Relaxed structures: SnPb3Se2Te2

In SnPb3Se2Te2, every Pb atom was replaced by Cd or Hg. Each began in the structure of SnPb3Se2Te2, and the atoms and the lattice relaxed within its symmetry.

SnPb3Se2Te2 (Fmm2), relaxed in LDA (CP2K):
{"group": "Fmm2", "cell": {"a": 8.7, "b": 12.332, "c": 8.868}, "sites": [["Pb", "4a", 0, 0, 0.504], ["Pb", "8b", 0.25, 0.25, 0.2764], ["Se", "8d", 0.2424, 0, 0.7865], ["Sn", "4a", 0, 0, 0.9968], ["Te", "8c", 0, 0.248, 0.0332]]}

Cd3SnSe2Te2 (Fmm2), unstable to distortion according to a learned potential, relaxed in PBEsol (our DFT code):
{"group": "Fmm2", "cell": {"a": 8.323, "b": 11.803, "c": 8.353}, "sites": [["Cd", "4a", 0, 0, 0.506], ["Cd", "8b", 0.25, 0.25, 0.2794], ["Se", "8d", 0.2469, 0, 0.7774], ["Sn", "4a", 0, 0, 0.0113], ["Te", "8c", 0, 0.2425, 0.531]]}

Cd3SnSe2Te2 (Fmm2), unstable to distortion according to a learned potential, relaxed in HSE06 (our DFT code):
{"group": "Fmm2", "cell": {"a": 8.466, "b": 11.783, "c": 8.69}, "sites": [["Cd", "4a", 0, 0, 0.4729], ["Cd", "8b", 0.25, 0.25, 0.2823], ["Se", "8d", 0.2401, 0, 0.787], ["Sn", "4a", 0, 0, 0.0015], ["Te", "8c", 0, 0.2391, 0.54]]}

Cd3SnSe2Te2 (Fmm2), unstable to distortion according to a learned potential, relaxed in LDA (CP2K):
{"group": "Fmm2", "cell": {"a": 8.275, "b": 11.719, "c": 8.335}, "sites": [["Cd", "4a", 0, 0, 0.5037], ["Cd", "8b", 0.25, 0.25, 0.2802], ["Se", "8d", 0.246, 0, 0.779], ["Sn", "4a", 0, 0, 0.0055], ["Te", "8c", 0, 0.2433, 0.5327]]}

SnHg3Se2Te2 (Fmm2), unstable to distortion according to a learned potential, relaxed in PBEsol (our DFT code):
{"group": "Fmm2", "cell": {"a": 8.311, "b": 11.899, "c": 8.353}, "sites": [["Hg", "4a", 0, 0, 0.5158], ["Hg", "8b", 0.25, 0.25, 0.2765], ["Se", "8d", 0.246, 0, 0.7796], ["Sn", "4a", 0, 0, 0.0096], ["Te", "8c", 0, 0.2452, 0.5276]]}

SnHg3Se2Te2 (Fmm2), unstable to distortion according to a learned potential, relaxed in HSE06 (our DFT code):
{"group": "Fmm2", "cell": {"a": 8.439, "b": 11.859, "c": 8.647}, "sites": [["Hg", "4a", 0, 0, 0.4888], ["Hg", "8b", 0.25, 0.25, 0.2796], ["Se", "8d", 0.2404, 0, 0.7878], ["Sn", "4a", 0, 0, 0.9967], ["Te", "8c", 0, 0.243, 0.5363]]}

SnHg3Se2Te2 (Fmm2), unstable to distortion according to a learned potential, relaxed in LDA (CP2K):
{"group": "Fmm2", "cell": {"a": 8.268, "b": 11.79, "c": 8.337}, "sites": [["Hg", "4a", 0, 0, 0.5141], ["Hg", "8b", 0.25, 0.25, 0.2773], ["Se", "8d", 0.2451, 0, 0.781], ["Sn", "4a", 0, 0, 0.0045], ["Te", "8c", 0, 0.2456, 0.5288]]}

SnHg3Se2Te2 (Fmm2), held on the lattice of SnPb3Se2Te2, relaxed in r2SCAN (our DFT code):
{"group": "Fmm2", "cell": {"a": 8.943, "b": 12.646, "c": 9.196}, "sites": [["Hg", "4a", 0, 0, 0.4302], ["Hg", "8b", 0.25, 0.25, 0.2424], ["Se", "8d", 0.2311, 0, 0.8238], ["Sn", "4a", 0, 0, 0.0242], ["Te", "8c", 0, 0.245, 0.5531]]}

SnHg3Se2Te2 (Fmm2), held on the lattice of SnPb3Se2Te2, relaxed in PBEsol (our DFT code):
{"group": "Fmm2", "cell": {"a": 8.846, "b": 12.459, "c": 8.973}, "sites": [["Hg", "4a", 0, 0, 0.4517], ["Hg", "8b", 0.25, 0.25, 0.2694], ["Se", "8d", 0.2366, 0, 0.8071], ["Sn", "4a", 0, 0, 0.0098], ["Te", "8c", 0, 0.2418, 0.5391]]}

SnHg3Se2Te2 (Fmm2), held on the lattice of SnPb3Se2Te2, relaxed in HSE06 (our DFT code):
{"group": "Fmm2", "cell": {"a": 8.928, "b": 12.628, "c": 9.174}, "sites": [["Hg", "4a", 0, 0, 0.4291], ["Hg", "8b", 0.25, 0.25, 0.2355], ["Se", "8d", 0.2322, 0, 0.8259], ["Sn", "4a", 0, 0, 0.0276], ["Te", "8c", 0, 0.244, 0.5567]]}

SnHg3Se2Te2 (Fmm2), held on the lattice of SnPb3Se2Te2, relaxed in LDA (CP2K):
{"group": "Fmm2", "cell": {"a": 8.705, "b": 12.297, "c": 8.868}, "sites": [["Hg", "4a", 0, 0, 0.4738], ["Hg", "8b", 0.25, 0.25, 0.2779], ["Se", "8d", 0.239, 0, 0.7978], ["Sn", "4a", 0, 0, 0.9959], ["Te", "8c", 0, 0.2414, 0.5359]]}
